Relaxed structures: NiCu

Films of NiCu with (110) faces were cut to different thicknesses. Each has the bulk's composition, and bare surfaces. Indices refer to the conventional cell of the ordered crystal (P4/mmm). On the cubic axes of the simpler crystal in which Ni and Cu aren't told apart, (110) is of the type {100}. The in-plane lattice was held at the bulk's, and all atoms relaxed.

The (110) surface of NiCu (P4/mmm), 3.4 Å film, relaxed in LDA:
4
Lattice="3.5037 0 0 0 3.4448 0 0 0 14.7233" pbc="T T F"
Cu 0 1.722 6.496
Ni 1.752 0 6.588
Ni 1.752 1.722 8.135
Cu 0 0 8.227

The (110) surface of NiCu (P4/mmm), 6.9 Å film, relaxed in LDA:
8
Lattice="3.5037 0 0 0 3.4448 0 0 0 18.1698" pbc="T T F"
Cu 0 1.722 6.503
Ni 1.752 0 6.58
Cu 0 0 8.223
Ni 1.752 1.722 8.211
Cu 0 1.722 9.947
Ni 1.752 0 9.959
Ni 1.752 1.722 11.589
Cu 0 0 11.666

The (110) surface of NiCu (P4/mmm), 10.3 Å film, relaxed in LDA:
12
Lattice="3.5037 0 0 0 3.4448 0 0 0 21.6163" pbc="T T F"
Cu 0 1.722 6.502
Ni 1.752 0 6.574
Cu 0 0 8.225
Ni 1.752 1.722 8.21
Cu 0 1.722 9.947
Ni 1.752 0 9.952
Cu 0 0 11.67
Ni 1.752 1.722 11.664
Ni 1.752 0 13.407
Cu 0 1.722 13.392
Ni 1.752 1.722 15.042
Cu 0 0 15.114

The (110) surface of NiCu (P4/mmm), 13.8 Å film, relaxed in LDA:
16
Lattice="3.5037 0 0 0 3.4448 0 0 0 25.0628" pbc="T T F"
Cu 0 1.722 6.506
Ni 1.752 0 6.58
Cu 0 0 8.228
Ni 1.752 1.722 8.215
Ni 1.752 0 9.951
Cu 0 1.722 9.95
Cu 0 0 11.673
Ni 1.752 1.722 11.664
Ni 1.752 0 13.399
Cu 0 1.722 13.39
Cu 0 0 15.112
Ni 1.752 1.722 15.111
Ni 1.752 0 16.847
Cu 0 1.722 16.835
Ni 1.752 1.722 18.483
Cu 0 0 18.556
